Relaxed structures: RbTmS2

One point defect at a time was put into RbTmS2: S vacancy; Tm vacancy. The perfect cell has 28 atoms. Its lattice was held, and the atoms relaxed.

RbTmS2 (R-3m), spin-polarized, relaxed in PBEsol (VASP):
{"group": "R-3m", "cell": {"a": 4.002, "c": 22.509}, "sites": [["Rb", "3a", 0, 0, 0], ["S", "6c", 0, 0, 0.23], ["Tm", "3b", 0, 0, 0.5]]}

A neutral Tm vacancy in RbTmS2 (R-3m), 28-atom cell, spin-polarized, relaxed in PBEsol (VASP):
{"group": "R-3", "cell": {"a": 10.588, "c": 22.509}, "sites": [["Rb", "3a", 0, 0, 0], ["Rb", "18f", 0.0521, 0.2317, 0.6618], ["S", "6c", 0, 0, 0.2294], ["S", "18f", 0.0477, 0.2385, 0.8971], ["S", "18f", 0.0534, 0.2647, 0.4352], ["Tm", "18f", 0.047, 0.2378, 0.1664]]}
